Relaxed structures: Y2HfGeO7

Hydrostatic pressure was applied to Y2HfGeO7. The atoms and the lattice relaxed at each pressure.

Y2HfGeO7 (Cm), unstable to distortion according to a learned potential, relaxed in r2SCAN:
{"group": "Cm", "cell": {"a": 25.93, "b": 3.627, "c": 5.823, "beta": 95.17}, "sites": [["Ge", "2a", 0.3406, 0.5, 0.2763], ["Ge", "2a", 0.4293, 0.5, 0.7591], ["Hf", "2a", 0.0688, 0, 0.2958], ["Hf", "2a", 0.1617, 0, 0.8], ["O", "2a", 0.0172, 0, 0.5503], ["O", "2a", 0.0388, 0.5, 0.2212], ["O", "2a", 0.0826, 0, 0.9612], ["O", "2a", 0.131, 0.5, 0.7634], ["O", "2a", 0.1372, 0, 0.4336], ["O", "2a", 0.2026, 0, 0.1092], ["O", "2a", 0.228, 0, 0.6349], ["O", "2a", 0.2855, 0.5, 0.0592], ["O", "2a", 0.3016, 0.5, 0.5116], ["O", "2a", 0.3578, 0, 0.2082], ["O", "2a", 0.3692, 0.5, 0.8654], ["O", "2a", 0.4097, 0.5, 0.4301], ["O", "2a", 0.4492, 0, 0.703], ["O", "2a", 0.4708, 0.5, 0.0288], ["Y", "2a", 0.0404, 0.5, 0.8222], ["Y", "2a", 0.2187, 0.5, 0.3376], ["Y", "2a", 0.3066, 0, 0.8218], ["Y", "2a", 0.4525, 0, 0.2982]]}

Y2HfGeO7 (Cm), unstable to distortion according to a learned potential, relaxed in r2SCAN+rVV10:
{"group": "Cm", "cell": {"a": 25.796, "b": 3.614, "c": 5.801, "beta": 94.93}, "sites": [["Ge", "2a", 0.3404, 0.5, 0.2771], ["Ge", "2a", 0.4293, 0.5, 0.7596], ["Hf", "2a", 0.0695, 0, 0.2981], ["Hf", "2a", 0.1612, 0, 0.7979], ["O", "2a", 0.0171, 0, 0.5529], ["O", "2a", 0.0391, 0.5, 0.224], ["O", "2a", 0.0832, 0, 0.9625], ["O", "2a", 0.1298, 0.5, 0.7529], ["O", "2a", 0.1389, 0, 0.4274], ["O", "2a", 0.2028, 0, 0.1039], ["O", "2a", 0.2281, 0, 0.6328], ["O", "2a", 0.285, 0.5, 0.0612], ["O", "2a", 0.3016, 0.5, 0.5148], ["O", "2a", 0.3578, 0, 0.2097], ["O", "2a", 0.3693, 0.5, 0.87], ["O", "2a", 0.4098, 0.5, 0.431], ["O", "2a", 0.4489, 0, 0.704], ["O", "2a", 0.4717, 0.5, 0.0281], ["Y", "2a", 0.0398, 0.5, 0.8242], ["Y", "2a", 0.218, 0.5, 0.3379], ["Y", "2a", 0.3062, 0, 0.8228], ["Y", "2a", 0.4525, 0, 0.2984]]}

Y2HfGeO7 (Cm), at 2.5 GPa, relaxed in r2SCAN:
{"group": "Cm", "cell": {"a": 25.733, "b": 3.605, "c": 5.788, "beta": 94.86}, "sites": [["Ge", "2a", 0.3403, 0.5, 0.2769], ["Ge", "2a", 0.4293, 0.5, 0.7599], ["Hf", "2a", 0.0698, 0, 0.2993], ["Hf", "2a", 0.1611, 0, 0.797], ["O", "2a", 0.0171, 0, 0.5541], ["O", "2a", 0.0392, 0.5, 0.2251], ["O", "2a", 0.0834, 0, 0.9632], ["O", "2a", 0.1294, 0.5, 0.75], ["O", "2a", 0.1395, 0, 0.4254], ["O", "2a", 0.2029, 0, 0.102], ["O", "2a", 0.2281, 0, 0.632], ["O", "2a", 0.2848, 0.5, 0.0617], ["O", "2a", 0.3016, 0.5, 0.5155], ["O", "2a", 0.3578, 0, 0.21], ["O", "2a", 0.3692, 0.5, 0.8714], ["O", "2a", 0.4098, 0.5, 0.4313], ["O", "2a", 0.4487, 0, 0.7044], ["O", "2a", 0.4719, 0.5, 0.028], ["Y", "2a", 0.0396, 0.5, 0.825], ["Y", "2a", 0.2179, 0.5, 0.3375], ["Y", "2a", 0.3061, 0, 0.8227], ["Y", "2a", 0.4526, 0, 0.2987]]}

Y2HfGeO7 (Cm), at 2.5 GPa, relaxed in PBE:
{"group": "Cm", "cell": {"a": 26.049, "b": 3.63, "c": 5.856, "beta": 95.3}, "sites": [["Ge", "2a", 0.3403, 0.5, 0.2744], ["Ge", "2a", 0.4289, 0.5, 0.764], ["Hf", "2a", 0.0692, 0, 0.2969], ["Hf", "2a", 0.162, 0, 0.7984], ["O", "2a", 0.0185, 0, 0.553], ["O", "2a", 0.0387, 0.5, 0.2199], ["O", "2a", 0.0829, 0, 0.9624], ["O", "2a", 0.1308, 0.5, 0.7609], ["O", "2a", 0.1381, 0, 0.4313], ["O", "2a", 0.2026, 0, 0.1083], ["O", "2a", 0.2281, 0, 0.6346], ["O", "2a", 0.2846, 0.5, 0.0562], ["O", "2a", 0.3007, 0.5, 0.5091], ["O", "2a", 0.3585, 0, 0.2028], ["O", "2a", 0.3677, 0.5, 0.8626], ["O", "2a", 0.41, 0.5, 0.4327], ["O", "2a", 0.4506, 0, 0.7059], ["O", "2a", 0.4692, 0.5, 0.0381], ["Y", "2a", 0.0412, 0.5, 0.8224], ["Y", "2a", 0.2184, 0.5, 0.3353], ["Y", "2a", 0.3062, 0, 0.8202], ["Y", "2a", 0.4529, 0, 0.3017]]}

Y2HfGeO7 (Cm), at 2.5 GPa, relaxed in r2SCAN+rVV10:
{"group": "Cm", "cell": {"a": 25.626, "b": 3.593, "c": 5.764, "beta": 94.65}, "sites": [["Ge", "2a", 0.3403, 0.5, 0.2777], ["Ge", "2a", 0.4292, 0.5, 0.761], ["Hf", "2a", 0.0703, 0, 0.3013], ["Hf", "2a", 0.1606, 0, 0.7941], ["O", "2a", 0.0168, 0, 0.556], ["O", "2a", 0.0395, 0.5, 0.2274], ["O", "2a", 0.0837, 0, 0.964], ["O", "2a", 0.1283, 0.5, 0.7407], ["O", "2a", 0.1408, 0, 0.4197], ["O", "2a", 0.2032, 0, 0.0964], ["O", "2a", 0.2282, 0, 0.6292], ["O", "2a", 0.2843, 0.5, 0.0637], ["O", "2a", 0.3018, 0.5, 0.5187], ["O", "2a", 0.3578, 0, 0.2115], ["O", "2a", 0.3693, 0.5, 0.8762], ["O", "2a", 0.4098, 0.5, 0.4326], ["O", "2a", 0.4484, 0, 0.7061], ["O", "2a", 0.4727, 0.5, 0.0283], ["Y", "2a", 0.0391, 0.5, 0.8267], ["Y", "2a", 0.2176, 0.5, 0.3367], ["Y", "2a", 0.3056, 0, 0.8236], ["Y", "2a", 0.4526, 0, 0.2995]]}

Y2HfGeO7 (Cm), at 5 GPa, relaxed in r2SCAN:
{"group": "Cm", "cell": {"a": 25.576, "b": 3.581, "c": 5.757, "beta": 94.61}, "sites": [["Ge", "2a", 0.3403, 0.5, 0.2782], ["Ge", "2a", 0.4291, 0.5, 0.762], ["Hf", "2a", 0.0707, 0, 0.3028], ["Hf", "2a", 0.1604, 0, 0.7924], ["O", "2a", 0.017, 0, 0.5571], ["O", "2a", 0.0397, 0.5, 0.2283], ["O", "2a", 0.084, 0, 0.9651], ["O", "2a", 0.1276, 0.5, 0.7357], ["O", "2a", 0.1416, 0, 0.4166], ["O", "2a", 0.2033, 0, 0.0933], ["O", "2a", 0.2282, 0, 0.6284], ["O", "2a", 0.2842, 0.5, 0.0646], ["O", "2a", 0.3017, 0.5, 0.5192], ["O", "2a", 0.3579, 0, 0.2121], ["O", "2a", 0.3691, 0.5, 0.8772], ["O", "2a", 0.4098, 0.5, 0.4338], ["O", "2a", 0.4483, 0, 0.7071], ["O", "2a", 0.4726, 0.5, 0.0289], ["Y", "2a", 0.0389, 0.5, 0.8277], ["Y", "2a", 0.2174, 0.5, 0.336], ["Y", "2a", 0.3054, 0, 0.824], ["Y", "2a", 0.4528, 0, 0.3006]]}

Y2HfGeO7 (Cm), at 5 GPa, relaxed in r2SCAN+rVV10:
{"group": "Cm", "cell": {"a": 25.488, "b": 3.567, "c": 5.735, "beta": 94.44}, "sites": [["Ge", "2a", 0.3403, 0.5, 0.2796], ["Ge", "2a", 0.4289, 0.5, 0.7639], ["Hf", "2a", 0.0714, 0, 0.3052], ["Hf", "2a", 0.1599, 0, 0.7886], ["O", "2a", 0.0168, 0, 0.5585], ["O", "2a", 0.04, 0.5, 0.2302], ["O", "2a", 0.0845, 0, 0.966], ["O", "2a", 0.1262, 0.5, 0.725], ["O", "2a", 0.143, 0, 0.4103], ["O", "2a", 0.2036, 0, 0.0864], ["O", "2a", 0.2282, 0, 0.6253], ["O", "2a", 0.2838, 0.5, 0.0671], ["O", "2a", 0.3018, 0.5, 0.5224], ["O", "2a", 0.358, 0, 0.2139], ["O", "2a", 0.369, 0.5, 0.8819], ["O", "2a", 0.4099, 0.5, 0.4358], ["O", "2a", 0.448, 0, 0.7095], ["O", "2a", 0.4732, 0.5, 0.0299], ["Y", "2a", 0.0384, 0.5, 0.8293], ["Y", "2a", 0.2171, 0.5, 0.3346], ["Y", "2a", 0.3049, 0, 0.8254], ["Y", "2a", 0.453, 0, 0.3023]]}

Y2HfGeO7 (Cm), at 7.5 GPa, relaxed in r2SCAN:
{"group": "Cm", "cell": {"a": 25.45, "b": 3.556, "c": 5.728, "beta": 94.41}, "sites": [["Ge", "2a", 0.3403, 0.5, 0.2797], ["Ge", "2a", 0.4288, 0.5, 0.7647], ["Hf", "2a", 0.0717, 0, 0.3066], ["Hf", "2a", 0.1597, 0, 0.7871], ["O", "2a", 0.0168, 0, 0.5595], ["O", "2a", 0.0402, 0.5, 0.231], ["O", "2a", 0.0847, 0, 0.9669], ["O", "2a", 0.1257, 0.5, 0.7214], ["O", "2a", 0.1436, 0, 0.4081], ["O", "2a", 0.2037, 0, 0.0839], ["O", "2a", 0.2282, 0, 0.6245], ["O", "2a", 0.2837, 0.5, 0.0677], ["O", "2a", 0.3018, 0.5, 0.5227], ["O", "2a", 0.3581, 0, 0.2141], ["O", "2a", 0.3688, 0.5, 0.8826], ["O", "2a", 0.4099, 0.5, 0.4367], ["O", "2a", 0.448, 0, 0.7104], ["O", "2a", 0.4732, 0.5, 0.0307], ["Y", "2a", 0.0383, 0.5, 0.8303], ["Y", "2a", 0.2171, 0.5, 0.3337], ["Y", "2a", 0.3047, 0, 0.8255], ["Y", "2a", 0.4531, 0, 0.3033]]}

Y2HfGeO7 (Cm), at 7.5 GPa, relaxed in PBE:
{"group": "Cm", "cell": {"a": 25.67, "b": 3.582, "c": 5.786, "beta": 94.58}, "sites": [["Ge", "2a", 0.34, 0.5, 0.2762], ["Ge", "2a", 0.4287, 0.5, 0.7657], ["Hf", "2a", 0.0713, 0, 0.3054], ["Hf", "2a", 0.1604, 0, 0.7912], ["O", "2a", 0.0182, 0, 0.5609], ["O", "2a", 0.0397, 0.5, 0.2285], ["O", "2a", 0.0844, 0, 0.9672], ["O", "2a", 0.127, 0.5, 0.7319], ["O", "2a", 0.1426, 0, 0.4142], ["O", "2a", 0.2032, 0, 0.0917], ["O", "2a", 0.2282, 0, 0.6278], ["O", "2a", 0.2833, 0.5, 0.0624], ["O", "2a", 0.3008, 0.5, 0.5173], ["O", "2a", 0.3588, 0, 0.2065], ["O", "2a", 0.3676, 0.5, 0.874], ["O", "2a", 0.4101, 0.5, 0.4353], ["O", "2a", 0.4494, 0, 0.7087], ["O", "2a", 0.4717, 0.5, 0.0357], ["Y", "2a", 0.0394, 0.5, 0.8296], ["Y", "2a", 0.2171, 0.5, 0.3343], ["Y", "2a", 0.3049, 0, 0.8225], ["Y", "2a", 0.4532, 0, 0.3041]]}

Y2HfGeO7 (Cm), at 7.5 GPa, relaxed in r2SCAN+rVV10:
{"group": "Cm", "cell": {"a": 25.38, "b": 3.539, "c": 5.709, "beta": 94.26}, "sites": [["Ge", "2a", 0.3404, 0.5, 0.2813], ["Ge", "2a", 0.4285, 0.5, 0.7671], ["Hf", "2a", 0.0725, 0, 0.3095], ["Hf", "2a", 0.1592, 0, 0.7828], ["O", "2a", 0.0166, 0, 0.5609], ["O", "2a", 0.0405, 0.5, 0.2327], ["O", "2a", 0.0852, 0, 0.968], ["O", "2a", 0.1241, 0.5, 0.71], ["O", "2a", 0.145, 0, 0.4017], ["O", "2a", 0.204, 0, 0.0765], ["O", "2a", 0.2282, 0, 0.6214], ["O", "2a", 0.2835, 0.5, 0.0702], ["O", "2a", 0.3018, 0.5, 0.5256], ["O", "2a", 0.3583, 0, 0.2157], ["O", "2a", 0.3686, 0.5, 0.8868], ["O", "2a", 0.4099, 0.5, 0.4391], ["O", "2a", 0.4478, 0, 0.7131], ["O", "2a", 0.4736, 0.5, 0.0321], ["Y", "2a", 0.0378, 0.5, 0.8322], ["Y", "2a", 0.2169, 0.5, 0.3319], ["Y", "2a", 0.3041, 0, 0.8269], ["Y", "2a", 0.4534, 0, 0.3056]]}

Y2HfGeO7 (Cm), at 10 GPa, relaxed in r2SCAN:
{"group": "Cm", "cell": {"a": 25.349, "b": 3.53, "c": 5.701, "beta": 94.26}, "sites": [["Ge", "2a", 0.3404, 0.5, 0.2812], ["Ge", "2a", 0.4284, 0.5, 0.7678], ["Hf", "2a", 0.0727, 0, 0.3106], ["Hf", "2a", 0.1591, 0, 0.7819], ["O", "2a", 0.0166, 0, 0.5614], ["O", "2a", 0.0406, 0.5, 0.2331], ["O", "2a", 0.0854, 0, 0.9686], ["O", "2a", 0.1237, 0.5, 0.7076], ["O", "2a", 0.1454, 0, 0.4005], ["O", "2a", 0.204, 0, 0.075], ["O", "2a", 0.2282, 0, 0.621], ["O", "2a", 0.2834, 0.5, 0.0704], ["O", "2a", 0.3018, 0.5, 0.5255], ["O", "2a", 0.3584, 0, 0.2157], ["O", "2a", 0.3685, 0.5, 0.8871], ["O", "2a", 0.4099, 0.5, 0.4398], ["O", "2a", 0.4477, 0, 0.7139], ["O", "2a", 0.4735, 0.5, 0.0329], ["Y", "2a", 0.0378, 0.5, 0.8328], ["Y", "2a", 0.217, 0.5, 0.3312], ["Y", "2a", 0.304, 0, 0.8267], ["Y", "2a", 0.4535, 0, 0.3065]]}

Y2HfGeO7 (Cm), at 10 GPa, relaxed in PBE:
{"group": "Cm", "cell": {"a": 25.539, "b": 3.556, "c": 5.755, "beta": 94.33}, "sites": [["Ge", "2a", 0.3401, 0.5, 0.278], ["Ge", "2a", 0.4284, 0.5, 0.7684], ["Hf", "2a", 0.0723, 0, 0.3092], ["Hf", "2a", 0.1597, 0, 0.786], ["O", "2a", 0.0179, 0, 0.5631], ["O", "2a", 0.0402, 0.5, 0.2313], ["O", "2a", 0.085, 0, 0.9688], ["O", "2a", 0.1251, 0.5, 0.7175], ["O", "2a", 0.1446, 0, 0.4057], ["O", "2a", 0.2036, 0, 0.0822], ["O", "2a", 0.2282, 0, 0.6237], ["O", "2a", 0.2829, 0.5, 0.0658], ["O", "2a", 0.3009, 0.5, 0.521], ["O", "2a", 0.359, 0, 0.2086], ["O", "2a", 0.3673, 0.5, 0.8793], ["O", "2a", 0.4102, 0.5, 0.4382], ["O", "2a", 0.449, 0, 0.7119], ["O", "2a", 0.4723, 0.5, 0.037], ["Y", "2a", 0.0387, 0.5, 0.8323], ["Y", "2a", 0.2168, 0.5, 0.3322], ["Y", "2a", 0.3041, 0, 0.8241], ["Y", "2a", 0.4536, 0, 0.3069]]}

Y2HfGeO7 (Cm), at 10 GPa, relaxed in r2SCAN+rVV10:
{"group": "Cm", "cell": {"a": 25.288, "b": 3.514, "c": 5.681, "beta": 94.15}, "sites": [["Ge", "2a", 0.3405, 0.5, 0.2825], ["Ge", "2a", 0.4283, 0.5, 0.7698], ["Hf", "2a", 0.0733, 0, 0.3134], ["Hf", "2a", 0.1586, 0, 0.7782], ["O", "2a", 0.0162, 0, 0.5624], ["O", "2a", 0.0409, 0.5, 0.2345], ["O", "2a", 0.0858, 0, 0.9695], ["O", "2a", 0.1223, 0.5, 0.6975], ["O", "2a", 0.1465, 0, 0.3952], ["O", "2a", 0.2043, 0, 0.0687], ["O", "2a", 0.2282, 0, 0.6184], ["O", "2a", 0.2832, 0.5, 0.0723], ["O", "2a", 0.3019, 0.5, 0.5281], ["O", "2a", 0.3585, 0, 0.2171], ["O", "2a", 0.3684, 0.5, 0.8909], ["O", "2a", 0.4099, 0.5, 0.4419], ["O", "2a", 0.4475, 0, 0.7164], ["O", "2a", 0.474, 0.5, 0.0343], ["Y", "2a", 0.0374, 0.5, 0.8344], ["Y", "2a", 0.2169, 0.5, 0.3298], ["Y", "2a", 0.3036, 0, 0.8279], ["Y", "2a", 0.4538, 0, 0.3083]]}
